Computed properties of Zr7NbC4 (R3m)

Zr7NbC4 was derived from Ti7NbC4 (R3m; itself made from Ti2C by substitution) by replacing Ti by Zr.

Method
Structure relaxed by PBE in the program GPAW. Relaxed separately: the machine-learned potential SevenNet-l3i5.

Computing times, on virtual CPUs of a shared server
Method | k-points | One run
PBE (GPAW) | 6×6×6 | 5.6 min on 4 CPUs
SevenNet-l3i5 | n/a | 1.2 s on 1 CPU
One run is the wall time to compute the 12-atom cell from scratch, at fixed geometry with those k-points, plus any analysis of its bands, orbitals and charges, which differs between methods.

The density of states is a broadened average over interpolated bands, and can be 20% or more from the value at the Fermi level itself. The formation energy's elemental references include diamond-cubic C.

Structure
The crystal is trigonal (R3m). Its primitive cell in POSCAR format:
Zr7NbC4
1.0
0 -5.4069 3.8011
-3.2919 -5.4069 -1.9006
3.2919 -5.4069 -1.9006
C Zr Nb
4 7 1
Direct
0.8751 0.8751 0.8751
0.3796 0.8702 0.8702
0.8702 0.3796 0.8702
0.8702 0.8702 0.3796
0.6393 0.119 0.119
0.116 0.116 0.116
0.119 0.6393 0.119
0.6309 0.6309 0.1116
0.1116 0.6309 0.6309
0.6309 0.1116 0.6309
0.119 0.119 0.6393
0.6382 0.6382 0.6382

Stability
At 0 K, SevenNet-l3i5 finds no imaginary vibration at the zone centre.

Properties
Method | Formation energy (eV/atom) | Volume per atom (Å³) | Bulk modulus (GPa) | Density of states within 0.4 eV of E_F (states/eV per atom)
PBE | −0.685 | 16.91 | n/a | 0.48
SevenNet-l3i5 | −0.658 | 17.54 | 120 | n/a

It has no band gap in PBE, and the states at the Fermi level are mainly Zr d.